Relaxed structures: RbMgBO3

One point defect at a time was put into RbMgBO3: Mg vacancy; Li interstitial. The perfect cell has 24 atoms. Its lattice was held, and the atoms relaxed.

RbMgBO3 (P213), relaxed in r2SCAN (VASP):
{"group": "P2_13", "cell": {"a": 6.93}, "sites": [["B", "4a", 0.1468, 0.3532, 0.6468], ["Mg", "4a", 0.1101, 0.6101, 0.8899], ["O", "12b", 0.0004, 0.8474, 0.7202], ["Rb", "4a", 0.1079, 0.1079, 0.1079]]}

RbMgBO3 (P213), relaxed in PBEsol (VASP):
{"group": "P2_13", "cell": {"a": 6.926}, "sites": [["B", "4a", 0.1477, 0.3523, 0.6477], ["Mg", "4a", 0.1096, 0.6096, 0.8904], ["O", "12b", 0.0001, 0.8457, 0.7187], ["Rb", "4a", 0.1086, 0.1086, 0.1086]]}

A neutral Mg vacancy in RbMgBO3 (P213), 24-atom cell, spin-polarized, relaxed in r2SCAN (VASP):
{"group": "R3", "cell": {"a": 9.8, "c": 12.002}, "sites": [["B", "3a", 0, 0, 0.8524], ["B", "9b", 0.1012, 0.3981, 0.0469], ["Mg", "9b", 0.0248, 0.2548, 0.8681], ["O", "9b", 0.0123, 0.2049, 0.4801], ["O", "9b", 0.071, 0.3568, 0.7107], ["O", "9b", 0.1471, 0.1317, 0.8543], ["O", "9b", 0.1909, 0.4369, 0.955], ["Rb", "3a", 0, 0, 0.1286], ["Rb", "9b", 0.0982, 0.6936, 0.2945]]}

A neutral Mg vacancy in RbMgBO3 (P213), 24-atom cell, spin-polarized, relaxed in PBEsol (VASP):
{"group": "R3", "cell": {"a": 9.795, "c": 11.996}, "sites": [["B", "3a", 0, 0, 0.8492], ["B", "9b", 0.1005, 0.3957, 0.0495], ["Mg", "9b", 0.0232, 0.2549, 0.868], ["O", "9b", 0.0121, 0.2066, 0.4822], ["O", "9b", 0.0766, 0.3641, 0.7094], ["O", "9b", 0.1469, 0.1334, 0.851], ["O", "9b", 0.1925, 0.4372, 0.9572], ["Rb", "3a", 0, 0, 0.1307], ["Rb", "9b", 0.0985, 0.6921, 0.2926]]}

A neutral Li interstitial in RbMgBO3 (P213), 24-atom cell, spin-polarized, relaxed in r2SCAN (VASP):
{"group": "R3", "cell": {"a": 9.8, "c": 12.002}, "sites": [["B", "3a", 0, 0, 0.8354], ["B", "9b", 0.1008, 0.4073, 0.0532], ["Li", "3a", 0, 0, 0.5596], ["Mg", "3a", 0, 0, 0.3631], ["Mg", "9b", 0.0185, 0.2545, 0.8749], ["O", "9b", 0.0188, 0.1832, 0.4799], ["O", "9b", 0.0657, 0.361, 0.7177], ["O", "9b", 0.1468, 0.1364, 0.8618], ["O", "9b", 0.1879, 0.4601, 0.9558], ["Rb", "3a", 0, 0, 0.0956], ["Rb", "9b", 0.0742, 0.6846, 0.316]]}

A neutral Li interstitial in RbMgBO3 (P213), 24-atom cell, spin-polarized, relaxed in PBEsol (VASP):
{"group": "R3", "cell": {"a": 9.795, "c": 11.996}, "sites": [["B", "3a", 0, 0, 0.8405], ["B", "9b", 0.101, 0.407, 0.0524], ["Li", "3a", 0, 0, 0.5592], ["Mg", "3a", 0, 0, 0.3624], ["Mg", "9b", 0.0174, 0.2556, 0.8743], ["O", "9b", 0.0197, 0.1841, 0.4795], ["O", "9b", 0.0671, 0.3622, 0.7168], ["O", "9b", 0.1468, 0.1369, 0.862], ["O", "9b", 0.1885, 0.46, 0.9548], ["Rb", "3a", 0, 0, 0.0964], ["Rb", "9b", 0.0725, 0.6834, 0.3178]]}
